Relaxed structures: MoReP2Br2

In MoReP2Br2, every Re atom was replaced by Mn or W. Each began in the structure of MoReP2Br2, and the atoms and the lattice relaxed within its symmetry.

MoMnP2Br2 (P-6m2), held on the lattice of MoReP2Br2, spin-polarized, relaxed in PBE+D3(BJ) (VASP):
{"group": "P-6m2", "cell": {"a": 3.204, "c": 12.082}, "sites": [["Br", "2h", "1/3", "2/3", 0.3433], ["Mn", "1c", "1/3", "2/3", 0], ["Mo", "1b", 0, 0, 0.5], ["P", "2g", 0, 0, 0.1084]]}
